Crystal record: FeNiSe (P-3m1)

FeNiSe was modelled from FeNiTe (P-3m1) by replacing Te by Se.

Structure relaxed by rev-vdW-DF2 in the program VASP. Also run on that structure: the hybrid HSE06+D3(BJ) (VASP). Relaxed separately: r2SCAN+rVV10 (VASP).

Computing times, on virtual CPUs of a shared Intel Xeon server
Method | k-points | One run
rev-vdW-DF2 (VASP) | 12×12×5 | not given
r2SCAN+rVV10 (VASP) | 12×12×5 | not given
HSE06+D3(BJ) (VASP) | 12×12×6 | not given
PBEsol+DMFT (w2dynamics) | 14×14×6 | 13 min on 8 CPUs
One run is the wall time to compute the 6-atom cell from scratch, at fixed geometry with those k-points, plus any analysis of its bands, orbitals and charges, which differs between methods. HSE06+D3(BJ) (VASP) takes its exact exchange from every second k-point along each axis. DMFT's k-points and times are for primitive cells, which can have fewer atoms, and one run covers its bands and all the iterations of its loop.

The anisotropy is the energy with the spins across an axis, as a mean over such directions, less that with them along it. Here that axis is the crystal's main axis of symmetry. It is the spin-orbit part alone, with no dipolar or shape energy, for a perfectly ordered crystal at 0 K, from the magnetic force theorem on a finer k-mesh than the one listed (in the first method, 19×19×9). In tests on 17 metals, PBEsol gave the measured sign for 16, but came within a factor of two for only 10. A semiconductor whose gap it closes can get the wrong sign, as MnTe did. HSE06+D3(BJ) tends to make a metal's bands too wide and its moments too large, so a GGA is often nearer to measurement. Bulk FeNiSe was computed with parallel spins. At its relaxed geometry under rev-vdW-DF2, the lower of two antiparallel starts ends within 15 meV per magnetic atom, so the true order is left open.

Property | Method and value
Formation energy (eV/atom) | rev-vdW-DF2 gives −0.090
Spin moment per atom (μB) | rev-vdW-DF2 gives 0.90, HSE06+D3(BJ) gives 1.33, r2SCAN+rVV10 gives 1.17
Volume per atom (Å³) | rev-vdW-DF2 gives 15.52
Magnetocrystalline anisotropy (positive for an easy axis), in meV/atom | rev-vdW-DF2 gives 0.002

It has no band gap in rev-vdW-DF2, and the states at the Fermi level are mainly Fe d and Ni d. It has none in HSE06+D3(BJ) either. LDA in the program GPAW has no result, as it didn't converge within the allowed steps. Dynamical mean-field theory (PBEsol+DMFT in w2dynamics; U = 6.6 eV and J = 0.82 eV on Fe d; U = 8.5 eV and J = 0.93 eV on Ni d; a static U of 3 eV on Se p) describes the paramagnet at 600 K. Such results depend on U and J, and some true Mott insulators stay metals. The paramagnet is a bad metal, in which d electrons of Fe scatter too strongly to form quasiparticles, so it has no mass enhancement. It has unscreened d moments of up to 2.4 μB.

The crystal is trigonal, P-3m1 (No. 164), with a = 3.926 Å, c = 6.977 Å. Its sites are Fe 2d (1/3, 2/3, 0.055); Ni 2c (0, 0, 0.182); Se 2d (2/3, 1/3, 0.298).